Crystal record: MoTiSSe3 (Pm)

MoTiSSe3 was modelled from HfTiSSe3 (Pm; itself made from HfSe2 by substitution) by replacing Hf by Mo.

Structure relaxed by r2SCAN+rVV10 in the program VASP. Relaxed separately: rev-vdW-DF2 (VASP).

Computing times, on virtual CPUs of a shared Intel Xeon server
Method | k-points | One run
r2SCAN+rVV10 (VASP) | 6×10×6 | not given
rev-vdW-DF2 (VASP) | 6×10×6 | not given
TM (VASP) | 6×10×6 | not given
r2SCAN+rVV10 (VASP, second run) | 6×10×6 | not given
HSE06 (VASP) | 3×6×3 | not given
PBEsol+DMFT (w2dynamics) | 10×6×6 | 16 min on 8 CPUs
One run is the wall time to compute the 6-atom cell from scratch, at fixed geometry with those k-points, plus any analysis of its bands, orbitals and charges, which differs between methods. DMFT's k-points and times are for primitive cells, which can have fewer atoms, and one run covers its bands and all the iterations of its loop.

A machine-learned potential finds that this structure, once disturbed, distorts and gains at least 32 meV per atom. The formation energy's elemental references include the S8 molecule. The density of states is a broadened average over interpolated bands, and can be 20% or more from the value at the Fermi level itself.

The crystal is monoclinic (Pm). Its primitive cell in JSON:
{"lattice_angstrom": [[0.0, 6.1469, -0.0123], [-3.3935, 0.0, 0.0], [0.0, -0.0014, 5.8691]], "species": ["S", "Ti", "Se", "Se", "Se", "Mo"], "fractional": [[0.7608, 0.0, 0.3348], [0.9903, 0.5, 0.4933], [0.2635, 0.5, 0.1698], [0.7329, 0.5, 0.8336], [0.2552, 0.0, 0.665], [0.9974, 0.0, 0.0034]]}

Formation energy (eV/atom): r2SCAN+rVV10 gives −0.943, rev-vdW-DF2 gives −0.865
Volume per atom (Å³): r2SCAN+rVV10 gives 20.40, rev-vdW-DF2 gives 19.96
Density of states at E_F (states/eV per atom): r2SCAN+rVV10 gives 0.55, rev-vdW-DF2 gives 0.59

It has no band gap in r2SCAN+rVV10. Dynamical mean-field theory (PBEsol+DMFT in w2dynamics; U = 3.2 eV and J = 0.53 eV on Mo d; U = 3.7 eV and J = 0.57 eV on Ti d; a static U of 3 eV on S p and 3 eV on Se p) describes the paramagnet at 600 K. Such results depend on U and J, and some true Mott insulators stay metals. The paramagnet is a Fermi liquid. It has a mass enhancement of 1.2 and no large unscreened d moment.